Relaxed structures: AgCl4

In AgCl4, a fraction x of the Ag atoms was replaced by Cu. Every composition used one cell of 10 atoms with 2 of these sites, and the atoms and the lattice relaxed.

AgCl4 (C2/m), relaxed in vdW-DF-cx (Quantum ESPRESSO):
{"group": "C2/m", "cell": {"a": 7.121, "b": 13.504, "c": 6.24, "beta": 106.18}, "sites": [["Ag", "4g", 0, 0.2507, 0], ["Cl", "4i", 0.2042, 0, 0.9026], ["Cl", "4i", 0.2158, 0.5, 0.3817], ["Cl", "8j", 0.182, 0.2596, 0.7236]]}

AgCl4 (C2/m), relaxed in r2SCAN+rVV10 (VASP):
{"group": "C2/m", "cell": {"a": 7.047, "b": 12.816, "c": 6.262, "beta": 107.05}, "sites": [["Ag", "4g", 0, 0.2515, 0], ["Cl", "4i", 0.2131, 0.5, 0.386], ["Cl", "4i", 0.2221, 0, 0.9018], ["Cl", "8j", 0.1765, 0.2647, 0.7211]]}

CuAgCl8 (C2), unstable to distortion according to a learned potential, relaxed in rev-vdW-DF2 (VASP) (doubtful: two programs disagree under rev-vdW-DF2):
{"group": "C2", "cell": {"a": 6.872, "b": 13.145, "c": 6.248, "beta": 106.43}, "sites": [["Ag", "2a", 0, 0.2507, 0], ["Cl", "4c", 0.1615, 0.7376, 0.7378], ["Cl", "4c", 0.2002, 0.264, 0.7312], ["Cl", "4c", 0.2076, 0.0014, 0.8963], ["Cl", "4c", 0.2146, 0.4965, 0.3903], ["Cu", "2a", 0, 0.7504, 0]]}

CuAgCl8 (C2), unstable to distortion according to a learned potential, relaxed in vdW-DF-cx (Quantum ESPRESSO):
{"group": "C2", "cell": {"a": 6.862, "b": 13.523, "c": 6.282, "beta": 104.52}, "sites": [["Ag", "2a", 0, 0.2508, 0], ["Cl", "4c", 0.1691, 0.7407, 0.7417], ["Cl", "4c", 0.1999, 0.001, 0.8986], ["Cl", "4c", 0.2114, 0.2605, 0.7377], ["Cl", "4c", 0.2123, 0.4973, 0.3835], ["Cu", "2a", 0, 0.7502, 0]]}

CuAgCl8 (C2), unstable to distortion according to a learned potential, relaxed in r2SCAN+rVV10 (VASP):
{"group": "C2", "cell": {"a": 6.823, "b": 12.891, "c": 6.287, "beta": 106.74}, "sites": [["Ag", "2a", 0, 0.252, 0], ["Cl", "4c", 0.1588, 0.7367, 0.7402], ["Cl", "4c", 0.2003, 0.2651, 0.7326], ["Cl", "4c", 0.2133, 0.4955, 0.3871], ["Cl", "4c", 0.2136, 0.0016, 0.8963], ["Cu", "2a", 0, 0.7502, 0]]}

CuCl4 (C2/m), spin-polarized, unstable to distortion according to a learned potential, relaxed in r2SCAN+D3(BJ) (VASP):
{"group": "C2/m", "cell": {"a": 6.427, "b": 12.832, "c": 6.394, "beta": 103.32}, "sites": [["Cl", "4i", 0.2004, 0, 0.881], ["Cl", "4i", 0.2116, 0.5, 0.3968], ["Cl", "8j", 0.1935, 0.2769, 0.7534], ["Cu", "4g", 0, 0.2506, 0]]}

CuCl4 (C2/m), spin-polarized, unstable to distortion according to a learned potential, relaxed in rev-vdW-DF2 (VASP):
{"group": "C2/m", "cell": {"a": 6.476, "b": 12.879, "c": 6.341, "beta": 103.42}, "sites": [["Cl", "4i", 0.1994, 0, 0.8832], ["Cl", "4i", 0.2114, 0.5, 0.4003], ["Cl", "8j", 0.1929, 0.2768, 0.7503], ["Cu", "4g", 0, 0.2502, 0]]}

CuCl4 (C2/m), spin-polarized, unstable to distortion according to a learned potential, relaxed in vdW-DF-cx (SIESTA) (doubtful):
{"group": "C2/m", "cell": {"a": 6.447, "b": 12.211, "c": 6.104, "beta": 105.15}, "sites": [["Cl", "4i", 0.1929, 0, 0.8985], ["Cl", "4i", 0.2137, 0.5, 0.3982], ["Cl", "8j", 0.183, 0.2722, 0.7338], ["Cu", "4g", 0, 0.2499, 0]]}
